Orthorhombic MnPd3O6 from first principles

This crystal was modelled from MnPt3O6 (Cmmm) by replacing Pt by Pd.

We optimised the atoms and lattice with plane-wave r2SCAN in our DFT code, keeping the symmetry. For comparison we relaxed it with PBEsol (our DFT code) and the machine-learned potential MACE-MPA-0.

Computing times, on virtual CPUs of a shared AMD EPYC server
Method | k-points | One run
r2SCAN (our DFT code) | 6×6×11 | 2.2 min on 1 CPU
PBEsol (our DFT code) | 6×6×11 | 96 s on 1 CPU
mBEEF (VASP) | 6×6×11 | not given
r2SCAN+rVV10 (our DFT code) | 6×6×11 | 78 s on 1 CPU
HISS (our DFT code) | 6×6×10 | 60 s on 12 CPUs
HSE06 (our DFT code) | 6×6×10 | 59 s on 12 CPUs
MACE-MPA-0 | n/a | under 1 s on 1 CPU
PBEsol+DMFT (w2dynamics) | 12×6×6 | not given
One run is the wall time to compute the 10-atom cell from scratch, at fixed geometry with those k-points, plus any analysis of its bands, orbitals and charges, which differs between methods. DMFT's k-points and times are for primitive cells, which can have fewer atoms, and one run covers its bands and all the iterations of its loop.

r2SCAN tends to overstate a metal's moments. r2SCAN often misses the gap of magnetic compounds like this one. The formation energy's elemental references include antiferromagnetic fcc Mn. The density of states is a broadened average over interpolated bands, and can be 20% or more from the value at the Fermi level itself. Bulk MnPd3O6 was computed with parallel spins. At its relaxed geometry under PBEsol, the lower of two antiparallel starts ends within 15 meV per magnetic atom, so the true order is left open.

The crystal is orthorhombic (Cmmm). Its primitive cell in extended XYZ format, in Å:
10
Lattice="3.5819 -4.96 0 3.5819 4.96 0 0 0 3.1318" pbc="T T T"
O 3.582 -3.537 1.566
O 3.582 3.537 1.566
O 5.078 -1.255 0
O 2.086 1.255 0
O 5.078 1.255 0
O 2.086 -1.255 0
Mn 0 0 0
Pd 3.582 0 0
Pd 1.791 2.48 1.566
Pd 1.791 -2.48 1.566

At 0 K, r2SCAN finds no imaginary vibration at the zone centre, though PBEsol finds almost no stiffness against one strain.

Property | Method and value
Formation energy (eV/atom) | r2SCAN gives −0.886, PBEsol gives −0.750
Spin moment per atom (μB) | r2SCAN gives 0.45, PBEsol gives 0.39
Volume per atom (Å³) | r2SCAN gives 11.13, PBEsol gives 10.94, MACE-MPA-0 gives 11.63
Bulk modulus (GPa) | MACE-MPA-0 gives 165
Density of states within 0.4 eV of E_F (states/eV per atom) | r2SCAN gives 0.34, PBEsol gives 0.36

It has no band gap in r2SCAN, and the states at the Fermi level are mainly Pd d and O p. Dynamical mean-field theory (PBEsol+DMFT in w2dynamics; U = 6.8 eV and J = 0.76 eV on Mn d; U = 5.2 eV and J = 0.7 eV on Pd d; a static U of 8 eV on O p) describes the paramagnet at 600 K. Such results depend on U and J, and a gap is typically 0.6 eV off. The paramagnet is an insulator, whose states are 68% Mn and Pd d just below the gap and 64% just above. It has a gap of about 0.6 eV and unscreened d moments of up to 4.8 μB. These are doubtful, since the loop parted the Pd sites' d counts by 0.4 electrons, which may be an artefact of its fixed density.